Relaxed structures: PdSe2

In PdSe2, one Se atom in 16 was replaced by Br or I. All runs used one cell of 24 atoms, in which the atoms and the lattice relaxed.

Br substituting for Se in PdSe2 (Pa-3), 1 in 16, relaxed in r2SCAN (VASP):
{"group": "R3", "cell": {"a": 8.778, "c": 21.918}, "sites": [["Br", "3a", 0, 0, 0.6824], ["Pd", "3a", 0, 0, 0.0012], ["Pd", "3a", 0, 0, 0.4993], ["Pd", "9b", 0.0102, 0.5051, 0.9978], ["Pd", "9b", 0.167, 0.832, 0.8345], ["Se", "3a", 0, 0, 0.1929], ["Se", "3a", 0, 0, 0.3041], ["Se", "3a", 0, 0, 0.8277], ["Se", "9b", 0.0181, 0.7585, 0.5637], ["Se", "9b", 0.0192, 0.7578, 0.065], ["Se", "9b", 0.0892, 0.4068, 0.1008], ["Se", "9b", 0.0919, 0.4081, 0.6023]]}

Br substituting for Se in PdSe2 (Pa-3), 1 in 16, relaxed in PBEsol (Quantum ESPRESSO):
{"group": "R3", "cell": {"a": 8.687, "c": 21.493}, "sites": [["Br", "3a", 0, 0, 0.6828], ["Pd", "3a", 0, 0, 0.0014], ["Pd", "3a", 0, 0, 0.499], ["Pd", "9b", 0.0097, 0.504, 0.9985], ["Pd", "9b", 0.1667, 0.8298, 0.8334], ["Se", "3a", 0, 0, 0.1908], ["Se", "3a", 0, 0, 0.3058], ["Se", "3a", 0, 0, 0.8288], ["Se", "9b", 0.0119, 0.7555, 0.5633], ["Se", "9b", 0.0143, 0.755, 0.064], ["Se", "9b", 0.0869, 0.4091, 0.1018], ["Se", "9b", 0.0894, 0.4122, 0.6027]]}

I substituting for Se in PdSe2 (Pa-3), 1 in 16, relaxed in r2SCAN (VASP):
{"group": "R3", "cell": {"a": 8.831, "c": 21.938}, "sites": [["I", "3a", 0, 0, 0.6846], ["Pd", "3a", 0, 0, 0.0014], ["Pd", "3a", 0, 0, 0.4991], ["Pd", "9b", 0.0148, 0.507, 0.9979], ["Pd", "9b", 0.1663, 0.8315, 0.8341], ["Se", "3a", 0, 0, 0.192], ["Se", "3a", 0, 0, 0.3028], ["Se", "3a", 0, 0, 0.83], ["Se", "9b", 0.0187, 0.7579, 0.5631], ["Se", "9b", 0.0209, 0.7596, 0.0651], ["Se", "9b", 0.0903, 0.407, 0.1017], ["Se", "9b", 0.0929, 0.4093, 0.6017]]}

I substituting for Se in PdSe2 (Pa-3), 1 in 16, relaxed in PBEsol (Quantum ESPRESSO):
{"group": "R3", "cell": {"a": 8.743, "c": 21.458}, "sites": [["I", "3a", 0, 0, 0.6845], ["Pd", "3a", 0, 0, 0.0017], ["Pd", "3a", 0, 0, 0.4992], ["Pd", "9b", 0.0153, 0.5062, 0.9986], ["Pd", "9b", 0.1664, 0.8299, 0.8331], ["Se", "3a", 0, 0, 0.189], ["Se", "3a", 0, 0, 0.3038], ["Se", "3a", 0, 0, 0.8306], ["Se", "9b", 0.0111, 0.7541, 0.5628], ["Se", "9b", 0.0154, 0.7563, 0.064], ["Se", "9b", 0.0881, 0.4098, 0.1029], ["Se", "9b", 0.0901, 0.4135, 0.6024]]}
